Relaxed structures: Cd4SiS6

Shear strain was applied to Cd4SiS6 between [010] and [100]. The strain is the decrease of the right angle between them, in hundredths of a radian. Only the atoms relaxed in the strained cells.

Cd4SiS6 (Cc), +1.8% shear strain between [010] and [100], relaxed in PBEsol (GPAW):
22
Lattice="-3.5654 -6.1683 0.0011 3.4549 -6.1052 0.0011 0.0387 4.2914 11.5174" pbc="T T T"
S -0.213 -2.457 0.219
S 1.708 -5.234 2.141
Cd -0.633 -9.182 2.217
Cd -0.784 -5.002 2.157
S -2.007 -7.175 2.935
S -1.931 -3.204 3.528
Cd 2.072 -6.879 4.017
Si -1.688 -7.32 5.042
S 0.032 -6.207 5.587
S 1.803 -3.192 5.615
Cd -2.747 -4.011 5.759
S 0.164 -0.283 5.988
S -1.766 -3.129 7.896
Cd 0.724 -2.824 7.915
Cd 0.475 -7.01 7.969
S 1.884 -5.025 8.691
S 1.895 -1.034 9.283
Cd -2.175 -4.767 9.77
Si 1.564 -5.151 10.798
S -0.165 -4.067 11.354
S -1.817 -1.087 11.375
Cd 2.741 -1.807 11.517

Cd4SiS6 (Cc), +3.6% shear strain between [010] and [100], relaxed in PBEsol (GPAW):
22
Lattice="-3.6206 -6.1999 0.0011 3.3996 -6.0736 0.0011 0.0773 4.2914 11.5174" pbc="T T T"
S -0.247 -2.47 0.213
S 1.669 -5.214 2.142
Cd -0.722 -9.197 2.222
Cd -0.825 -5.017 2.156
S -2.076 -7.177 2.936
S -1.959 -3.216 3.529
Cd 2.01 -6.862 4.02
Si -1.759 -7.332 5.043
S -0.045 -6.204 5.584
S 1.789 -3.172 5.613
Cd -2.757 -4.042 5.76
S 0.15 -0.27 5.993
S -1.784 -3.148 7.895
Cd 0.703 -2.807 7.913
Cd 0.405 -6.997 7.967
S 1.83 -5.022 8.689
S 1.886 -1.021 9.282
Cd -2.217 -4.782 9.769
Si 1.511 -5.139 10.796
S -0.223 -4.07 11.36
S -1.815 -1.107 11.375
Cd 2.746 -1.778 11.517

Cd4SiS6 (Cc), +5.4% shear strain between [010] and [100], relaxed in PBEsol (GPAW):
22
Lattice="-3.6759 -6.2315 0.0011 3.3443 -6.042 0.001 0.116 4.2914 11.5174" pbc="T T T"
S -0.282 -2.483 0.207
S 1.629 -5.194 2.145
Cd -0.811 -9.212 2.228
Cd -0.866 -5.031 2.153
S -2.145 -7.178 2.937
S -1.987 -3.229 3.53
Cd 1.948 -6.845 4.023
Si -1.83 -7.345 5.043
S -0.121 -6.202 5.582
S 1.776 -3.152 5.611
Cd -2.764 -4.074 5.762
S 0.136 -0.257 5.997
S -1.802 -3.168 7.895
Cd 0.684 -2.789 7.909
Cd 0.335 -6.984 7.966
S 1.776 -5.019 8.688
S 1.876 -1.008 9.281
Cd -2.258 -4.798 9.767
Si 1.458 -5.127 10.794
S -0.281 -4.076 11.367
S -1.814 -1.127 11.374
Cd 2.749 -1.749 11.517
